Relaxed structures: AlBN2

In AlBN2, every Al atom was replaced by Sc, In or Sb. Each began in the structure of AlBN2, and the atoms and the lattice relaxed within its symmetry.

SbBN2 (Cmm2), held on the lattice of AlBN2, relaxed in rev-vdW-DF2 (VASP):
{"group": "Cmm2", "cell": {"a": 2.783, "b": 6.779, "c": 4.977}, "sites": [["B", "2a", 0, 0, 0.9913], ["N", "2a", 0, 0, 0.2577], ["N", "2b", 0, 0.5, 0.9017], ["Sb", "2b", 0, 0.5, 0.5158]]}
